Relaxed structures: SrLuAuS3

In SrLuAuS3, a fraction x of the Au atoms was replaced by Ag. Every composition used one cell of 12 atoms with 2 of these sites, and the atoms and the lattice relaxed.

SrLuAuS3 (Cmcm), relaxed in r2SCAN (our DFT code):
{"group": "Cmcm", "cell": {"a": 3.972, "b": 13.213, "c": 10.194}, "sites": [["Au", "4c", 0, 0.4589, 0.25], ["Lu", "4a", 0, 0, 0], ["S", "4c", 0, 0.0835, 0.25], ["S", "8f", 0, 0.3618, 0.0472], ["Sr", "4c", 0, 0.2504, 0.75]]}

SrLuAuS3 (Cmcm), relaxed in MS0 (VASP):
{"group": "Cmcm", "cell": {"a": 3.963, "b": 13.26, "c": 10.158}, "sites": [["Au", "4c", 0, 0.4622, 0.25], ["Lu", "4a", 0, 0, 0], ["S", "4c", 0, 0.0835, 0.25], ["S", "8f", 0, 0.3629, 0.0492], ["Sr", "4c", 0, 0.2482, 0.75]]}

SrLuAuS3 (Cmcm), relaxed in PBEsol+D3 (SIESTA):
{"group": "Cmcm", "cell": {"a": 3.908, "b": 12.977, "c": 9.941}, "sites": [["Au", "4c", 0, 0.4664, 0.25], ["Lu", "4a", 0, 0, 0], ["S", "4c", 0, 0.088, 0.25], ["S", "8f", 0, 0.3583, 0.0471], ["Sr", "4c", 0, 0.2472, 0.75]]}

Sr2Lu2AgAuS6 (Amm2), relaxed in PBEsol (our DFT code):
{"group": "Amm2", "cell": {"a": 10.026, "b": 3.936, "c": 13.043}, "sites": [["Ag", "2b", 0.5, 0, 0.53], ["Au", "2a", 0, 0, 0.4651], ["Lu", "4c", 0.248, 0, 0.001], ["S", "2a", 0, 0, 0.0865], ["S", "2b", 0.5, 0, 0.9144], ["S", "4c", 0.2013, 0, 0.361], ["S", "4c", 0.3008, 0, 0.6396], ["Sr", "2a", 0, 0, 0.7518], ["Sr", "2b", 0.5, 0, 0.2489]]}

Sr2Lu2AgAuS6 (Amm2), relaxed in MS0 (VASP):
{"group": "Amm2", "cell": {"a": 10.154, "b": 3.974, "c": 13.264}, "sites": [["Ag", "2b", 0.5, 0, 0.5306], ["Au", "2a", 0, 0, 0.4606], ["Lu", "4c", 0.2466, 0, 0.0022], ["S", "2a", 0, 0, 0.0839], ["S", "2b", 0.5, 0, 0.9159], ["S", "4c", 0.2018, 0, 0.3646], ["S", "4c", 0.3007, 0, 0.6377], ["Sr", "2a", 0, 0, 0.7508], ["Sr", "2b", 0.5, 0, 0.2492]]}

Sr2Lu2AgAuS6 (Amm2), relaxed in HSE06 (our DFT code):
{"group": "Amm2", "cell": {"a": 10.215, "b": 3.991, "c": 13.228}, "sites": [["Ag", "2b", 0.5, 0, 0.53], ["Au", "2a", 0, 0, 0.4628], ["Lu", "4c", 0.2477, 0, 0.0016], ["S", "2a", 0, 0, 0.0855], ["S", "2b", 0.5, 0, 0.9147], ["S", "4c", 0.201, 0, 0.3637], ["S", "4c", 0.3015, 0, 0.6381], ["Sr", "2a", 0, 0, 0.7503], ["Sr", "2b", 0.5, 0, 0.25]]}

Sr2Lu2AgAuS6 (Amm2), relaxed in PBEsol+D3 (SIESTA):
{"group": "Amm2", "cell": {"a": 9.951, "b": 3.923, "c": 12.968}, "sites": [["Ag", "2b", 0.5, 0, 0.5299], ["Au", "2a", 0, 0, 0.4662], ["Lu", "4c", 0.2479, 0, 0.0007], ["S", "2a", 0, 0, 0.0882], ["S", "2b", 0.5, 0, 0.9133], ["S", "4c", 0.203, 0, 0.3591], ["S", "4c", 0.2987, 0, 0.6409], ["Sr", "2a", 0, 0, 0.7522], ["Sr", "2b", 0.5, 0, 0.2488]]}

SrLuAgS3 (Cmcm), relaxed in PBEsol (our DFT code):
{"group": "Cmcm", "cell": {"a": 3.947, "b": 13.041, "c": 10.019}, "sites": [["Ag", "4c", 0, 0.4704, 0.25], ["Lu", "4a", 0, 0, 0], ["S", "4c", 0, 0.086, 0.25], ["S", "8f", 0, 0.3615, 0.0506], ["Sr", "4c", 0, 0.2492, 0.75]]}

SrLuAgS3 (Cmcm), relaxed in HSE06 (our DFT code):
{"group": "Cmcm", "cell": {"a": 4.005, "b": 13.243, "c": 10.202}, "sites": [["Ag", "4c", 0, 0.4711, 0.25], ["Lu", "4a", 0, 0, 0], ["S", "4c", 0, 0.0861, 0.25], ["S", "8f", 0, 0.3636, 0.0515], ["Sr", "4c", 0, 0.2499, 0.75]]}
